Relaxed structures: TiFeSi

In TiFeSi, one Si atom in 9 (next to 3 Fe and 6 Ti) was replaced by Al or Ge. All runs used one cell of 27 atoms, in which the atoms and the lattice relaxed.

TiFeSi (P-62m), spin-polarized, relaxed in PBEsol:
{"group": "P-62m", "cell": {"a": 6.341, "c": 3.261}, "sites": [["Fe", "3g", 0, 0.7464, 0.5], ["Si", "1a", 0, 0, 0], ["Si", "2d", "1/3", "2/3", 0.5], ["Ti", "3f", 0, 0.4076, 0]]}

Al substituting for Si (next to 3 Fe and 6 Ti) in TiFeSi (P-62m), 1 in 9, spin-polarized, relaxed in PBEsol:
{"group": "R3", "cell": {"a": 11.083, "c": 9.666}, "sites": [["Al", "3a", 0, 0, 0.1671], ["Fe", "9b", 0.0782, 0.5796, 0.8307], ["Fe", "9b", 0.0847, 0.8368, 0.8418], ["Fe", "9b", 0.0854, 0.5804, 0.1603], ["Si", "3a", 0, 0, 0.4919], ["Si", "3a", 0, 0, 0.8413], ["Si", "9b", 0.0007, 0.3339, 0.1668], ["Si", "9b", 0.0008, 0.6746, 0.6665], ["Ti", "9b", 0.1925, 0.0574, 0.6665], ["Ti", "9b", 0.1951, 0.4633, 0.6666], ["Ti", "9b", 0.1969, 0.4617, 0.0006]]}

Ge substituting for Si (next to 3 Fe and 6 Ti) in TiFeSi (P-62m), 1 in 9, spin-polarized, relaxed in PBEsol:
{"group": "R3", "cell": {"a": 10.999, "c": 9.808}, "sites": [["Fe", "9b", 0.0799, 0.5799, 0.8333], ["Fe", "9b", 0.0842, 0.8356, 0.8346], ["Fe", "9b", 0.0844, 0.5815, 0.1655], ["Ge", "3a", 0, 0, 0.1671], ["Si", "3a", 0, 0, 0.4996], ["Si", "3a", 0, 0, 0.8333], ["Si", "9b", 0.0004, 0.6682, 0.6667], ["Si", "9b", 0.0006, 0.3334, 0.8333], ["Ti", "9b", 0.1965, 0.4677, 0.6656], ["Ti", "9b", 0.1965, 0.4669, 0.0015], ["Ti", "9b", 0.197, 0.4695, 0.3329]]}
